Crystal record: AlNiP (P4/nmm)

AlNiP was built from MgNiP (P4/nmm) by replacing Mg by Al.

The geometry is from r2SCAN (our DFT code, 500 eV cutoff) under symmetry constraints. Values from the hybrid HSE06 (our DFT code) follow a separate relaxation.

Computing times, on virtual CPUs of a shared AMD EPYC server
Method | k-points | One run
r2SCAN (our DFT code) | 10×10×7 | 42 s on 1 CPU
SCAN (VASP) | 10×10×7 | not given
OFR2 (VASP) | 10×10×7 | not given
HSE06 (our DFT code) | 8×8×6 | 79 s on 2 CPUs
PBEsol+DMFT (w2dynamics) | 12×12×10 | not given
One run is the wall time to compute the 6-atom cell from scratch, at fixed geometry with those k-points, plus any analysis of its bands, orbitals and charges, which differs between methods. DMFT's k-points and times are for primitive cells, which can have fewer atoms, and one run covers its bands and all the iterations of its loop.

A machine-learned potential finds that this structure, once disturbed, distorts and gains at least 7 meV per atom. The properties listed below are for a state with no moment on Ni. The formation energy's elemental references include orthorhombic P. The plasma energy is the unscreened one, from the bands' slopes on the Fermi surface, which was sampled on a fine grid of its own, and not on the k-mesh. It is not the plasmon's energy, which is shifted by transitions between bands. Among metals that have been measured, Drude fits to optical data mostly come within 10% of such values for simple and noble metals. They are up to about 40% lower for transition metals and their compounds, and lower still for strongly correlated ones. The mean over directions is a root mean square. The product ρλ of resistivity and mean free path follows from the Fermi surface alone, which was sampled on a fine grid of its own, and not on the k-mesh. It assumes one mean free path λ for all electrons, and gives neither ρ nor λ by itself. The smaller it is, the less resistivity a thin film's or wire's surfaces add. As a guide to real films it is rough: among metals that have been measured, fits to resistivity against thickness match it for some, and are larger for most, at times tenfold. The mean over directions is a harmonic one. HSE06 tends to make a metal's bands too wide and its moments too large, so a GGA is often nearer to measurement.

The crystal is tetragonal (P4/nmm). Its primitive cell in JSON:
{"lattice_angstrom": [[3.8512, 0.0, 0.0], [0.0, 3.8512, 0.0], [0.0, 0.0, 5.2822]], "species": ["Al", "Al", "P", "P", "Ni", "Ni"], "fractional": [[0.5, 0.0, 0.2957], [0.0, 0.5, 0.7043], [0.5, 0.0, 0.7398], [0.0, 0.5, 0.2602], [0.0, 0.0, 0.0], [0.5, 0.5, 0.0]]}

Formation energy (eV/atom): r2SCAN gives −0.448, HSE06 gives −0.530
Volume per atom (Å³): r2SCAN gives 13.06, HSE06 gives 13.01
Drude plasma energy (mean over directions), in eV: r2SCAN gives 1.78
Resistivity times mean free path, ρλ (mean over directions), in 10⁻¹⁶ Ω m²: r2SCAN gives 71.7

It has no band gap in r2SCAN. It has none in HSE06 either. PBEsol in our DFT code disagrees on the resistivity times mean free path, ρλ (mean over directions), giving 48.6 × 10⁻¹⁶ Ω m². Dynamical mean-field theory (PBEsol+DMFT in w2dynamics; U = 8.5 eV and J = 0.93 eV on Ni d; a static U of 2 eV on P p) describes the paramagnet at 600 K. Such results depend on U and J, and some true Mott insulators stay metals. The paramagnet is a Fermi liquid. It has a mass enhancement of 1.1 and no large unscreened d moment.

At 0 K, PBEsol in our DFT code finds no imaginary vibration at the zone centre, though the machine-learned potential PET-OMat-S finds it unstable, with imaginary vibration in a supercell of 48 atoms (down to 59i cm⁻¹).